Relaxed structures: Ca3YZr2N6

The outermost plane of Ca on both faces of a (010) film of Ca3YZr2N6 was replaced by Mg, Sr or Cd. The film has 24 atoms in its cell. They relaxed, at the in-plane lattice that an earlier step gave it.

A (010) film of Ca3YZr2N6, about 10 Å thick ({11-20} on the underlying hexagonal axes), relaxed in PBEsol:
24
Lattice="5.9059 0 0 -1.8974 5.4732 0 0 0 21.519" pbc="T T F"
Ca 0 0 6.501
N 3.71 1.486 6.611
N 0.298 3.987 6.611
Zr 2.004 2.737 6.827
N 1.092 1.455 8.149
N 2.916 4.018 8.149
Y 2.953 0 8.169
Ca -0.949 2.737 8.215
Ca 0 0 9.902
N 3.773 1.339 10.036
N 0.235 4.134 10.036
Zr 2.004 2.737 10.054
Zr 2.953 0 11.465
N 1.184 1.397 11.483
N 2.825 4.076 11.483
Ca -0.949 2.737 11.617
Ca 0 0 13.304
N 3.865 1.281 13.37
Y 2.004 2.737 13.35
N 0.143 4.192 13.37
Zr 2.953 0 14.692
N 1.247 1.251 14.908
N 2.762 4.222 14.908
Ca -0.949 2.737 15.018

A (010) film of Ca3YZr2N6, about 10 Å thick ({11-20} on the underlying hexagonal axes), relaxed in r2SCAN:
24
Lattice="5.9059 0 0 -1.8974 5.4732 0 0 0 21.519" pbc="T T F"
Ca 0 0 6.431
N 3.716 1.474 6.549
N 0.292 3.999 6.549
Zr 2.004 2.737 6.789
Y 2.953 0 8.139
N 1.09 1.457 8.115
N 2.918 4.016 8.115
Ca -0.949 2.737 8.187
Ca 0 0 9.886
N 3.774 1.339 10.028
N 0.235 4.135 10.028
Zr 2.004 2.737 10.055
Zr 2.953 0 11.464
N 1.184 1.398 11.491
N 2.825 4.075 11.491
Ca -0.949 2.737 11.633
Ca 0 0 13.332
N 3.867 1.279 13.404
Y 2.004 2.737 13.38
N 0.141 4.194 13.404
Zr 2.953 0 14.73
N 1.241 1.263 14.97
N 2.768 4.211 14.97
Ca -0.949 2.737 15.088

A (010) film of Ca3YZr2N6, about 10 Å thick ({11-20} on the underlying hexagonal axes), with Mg for the outermost Ca, relaxed in PBEsol:
24
Lattice="5.9059 0 0 -1.8974 5.4732 0 0 0 21.515" pbc="T T F"
N 3.721 1.485 6.635
N 0.287 3.988 6.635
Zr 2.004 2.737 6.785
Mg 0 0 6.898
Y 2.953 0 8.145
N 1.075 1.441 8.127
N 2.933 4.032 8.127
Ca -0.949 2.737 8.179
Ca 0 0 9.934
N 3.77 1.336 10.039
N 0.239 4.138 10.039
Zr 2.004 2.737 10.055
Zr 2.953 0 11.46
N 1.188 1.401 11.476
N 2.821 4.072 11.476
Ca -0.949 2.737 11.581
Ca 0 0 13.336
N 3.882 1.295 13.388
Y 2.004 2.737 13.37
N 0.127 4.178 13.388
Mg -0.949 2.737 14.617
Zr 2.953 0 14.73
N 1.236 1.251 14.88
N 2.773 4.222 14.88

A (010) film of Ca3YZr2N6, about 10 Å thick ({11-20} on the underlying hexagonal axes), with Mg for the outermost Ca, relaxed in r2SCAN:
24
Lattice="5.9059 0 0 -1.8974 5.4732 0 0 0 21.515" pbc="T T F"
N 3.734 1.471 6.581
N 0.274 4.002 6.581
Zr 2.004 2.737 6.737
Mg 0 0 6.85
Y 2.953 0 8.113
N 1.068 1.435 8.077
Ca -0.949 2.737 8.148
N 2.941 4.038 8.077
Ca 0 0 9.915
N 3.769 1.336 10.035
N 0.239 4.137 10.035
Zr 2.004 2.737 10.059
Zr 2.953 0 11.456
N 1.188 1.4 11.48
N 2.821 4.073 11.48
Ca -0.949 2.737 11.6
Ca 0 0 13.367
N 3.889 1.302 13.438
Y 2.004 2.737 13.402
N 0.119 4.172 13.438
Mg -0.949 2.737 14.665
Zr 2.953 0 14.778
N 1.223 1.266 14.934
N 2.785 4.207 14.934

A (010) film of Ca3YZr2N6, about 10 Å thick ({11-20} on the underlying hexagonal axes), with Sr for the outermost Ca, relaxed in PBEsol:
24
Lattice="5.9059 0 0 -1.8974 5.4732 0 0 0 21.515" pbc="T T F"
Sr 0 0 6.262
N 3.678 1.507 6.574
N 0.331 3.966 6.574
Zr 2.004 2.737 6.847
Y 2.953 0 8.173
N 1.102 1.463 8.175
Ca -0.949 2.737 8.221
N 2.907 4.011 8.175
Ca 0 0 9.891
N 3.775 1.338 10.023
N 0.233 4.135 10.023
Zr 2.004 2.737 10.052
Zr 2.953 0 11.463
N 1.182 1.399 11.492
N 2.827 4.074 11.492
Ca -0.949 2.737 11.624
Ca 0 0 13.294
N 3.856 1.274 13.34
Y 2.004 2.737 13.342
N 0.153 4.199 13.34
Zr 2.953 0 14.668
N 1.28 1.23 14.942
N 2.729 4.244 14.942
Sr -0.949 2.737 15.253

A (010) film of Ca3YZr2N6, about 10 Å thick ({11-20} on the underlying hexagonal axes), with Sr for the outermost Ca, relaxed in r2SCAN:
24
Lattice="5.9059 0 0 -1.8974 5.4732 0 0 0 21.515" pbc="T T F"
Sr 0 0 6.182
N 3.676 1.502 6.509
N 0.332 3.971 6.509
Zr 2.004 2.737 6.813
Y 2.953 0 8.142
N 1.099 1.463 8.145
N 2.909 4.01 8.145
Ca -0.949 2.737 8.192
Ca 0 0 9.876
N 3.775 1.337 10.014
N 0.234 4.136 10.014
Zr 2.004 2.737 10.052
Zr 2.953 0 11.463
N 1.182 1.4 11.501
N 2.826 4.074 11.501
Ca -0.949 2.737 11.639
Ca 0 0 13.323
N 3.858 1.274 13.37
Y 2.004 2.737 13.373
N 0.15 4.199 13.37
Zr 2.953 0 14.702
N 1.281 1.234 15.006
N 2.727 4.239 15.006
Sr -0.949 2.737 15.333

A (010) film of Ca3YZr2N6, about 10 Å thick ({11-20} on the underlying hexagonal axes), with Cd for the outermost Ca, relaxed in PBEsol:
24
Lattice="5.9059 0 0 -1.8974 5.4732 0 0 0 21.515" pbc="T T F"
N 3.702 1.501 6.611
N 0.306 3.972 6.611
Cd 0 0 6.779
Zr 2.004 2.737 6.784
Y 2.953 0 8.145
N 1.125 1.506 8.215
Ca -0.949 2.737 8.174
N 2.884 3.967 8.215
Ca 0 0 9.926
N 3.779 1.331 10.023
Zr 2.004 2.737 10.04
N 0.229 4.142 10.023
Zr 2.953 0 11.475
N 1.178 1.406 11.492
N 2.83 4.067 11.492
Ca -0.949 2.737 11.589
Ca 0 0 13.341
N 3.833 1.231 13.3
N 0.176 4.243 13.3
Y 2.004 2.737 13.37
Zr 2.953 0 14.731
Cd -0.949 2.737 14.736
N 1.255 1.236 14.904
N 2.754 4.238 14.904

A (010) film of Ca3YZr2N6, about 10 Å thick ({11-20} on the underlying hexagonal axes), with Cd for the outermost Ca, relaxed in r2SCAN:
24
Lattice="5.9059 0 0 -1.8974 5.4732 0 0 0 21.515" pbc="T T F"
N 3.715 1.487 6.558
N 0.293 3.986 6.558
Cd 0 0 6.698
Zr 2.004 2.737 6.742
Y 2.953 0 8.12
N 1.121 1.504 8.171
Ca -0.949 2.737 8.152
N 2.887 3.969 8.171
Ca 0 0 9.907
N 3.779 1.332 10.019
Zr 2.004 2.737 10.039
N 0.23 4.141 10.019
Zr 2.953 0 11.476
N 1.178 1.405 11.496
N 2.83 4.068 11.496
Ca -0.949 2.737 11.608
N 3.836 1.232 13.344
N 0.172 4.241 13.344
Ca 0 0 13.363
Y 2.004 2.737 13.395
Zr 2.953 0 14.773
Cd -0.949 2.737 14.817
N 1.242 1.25 14.957
N 2.767 4.224 14.957
